Crystal record: MgTaPd2 (Cmmm)

This crystal was built from MgZrPd2 (P4/mmm) by rearranging the Mg and Zr atoms into a pattern of space group Cmmm, then replacing Zr by Ta.

Method
The geometry is from r2SCAN (VASP, 450 eV cutoff) under symmetry constraints. Single-point runs followed with the hybrid HSE06 (VASP). Values from the machine-learned potential PET-MAD-S 1.6 follow a separate relaxation.

Computing times, on virtual CPUs of a shared AMD EPYC server
Method | k-points | One run
r2SCAN (VASP) | 7×7×13 | not given
r2SCAN (GPAW) | 7×7×13 | 12 min on 8 CPUs
TM (VASP) | 7×7×13 | not given
HSE06 (VASP) | 6×6×10 | not given
PET-MAD-S 1.6 | n/a | under 1 s on 1 CPU
One run is the wall time to compute the 8-atom cell from scratch, at fixed geometry with those k-points, plus any analysis of its bands, orbitals and charges, which differs between methods. HSE06 (VASP) takes its exact exchange from every second k-point along each axis.

The cell's proportions changed by 29% as it relaxed. HSE06 tends to make a metal's bands too wide and its moments too large, so a GGA is often nearer to measurement. The density of states is a broadened average over interpolated bands, and can be 20% or more from the value at the Fermi level itself.

Structure
The crystal is orthorhombic, Cmmm (No. 65), with a = 7.423 Å, b = 11.879 Å, c = 2.891 Å. Its sites are Mg 4i (0, 0.3692, 0); Ta 4i (0, 0.1157, 0); Pd 4h (0.265, 0, 1/2), 4f (1/4, 1/4, 1/2).

Properties
Property | Method and value
Formation energy (eV/atom) | r2SCAN gives −0.424, PET-MAD-S 1.6 gives −0.415
Volume per atom (Å³) | r2SCAN gives 15.93, PET-MAD-S 1.6 gives 15.95
Bulk modulus (GPa) | PET-MAD-S 1.6 gives 133
Density of states at E_F (states/eV per atom) | r2SCAN gives 0.62, HSE06 gives 0.39

It has no band gap in r2SCAN, and the states at the Fermi level are mainly Ta d and Pd d. It has none in HSE06 either. The force field EAM has no result, as it relaxes the crystal to another structure.

Stability
At 0 K, PET-MAD-S 1.6 finds no imaginary vibration in a supercell of 32 atoms.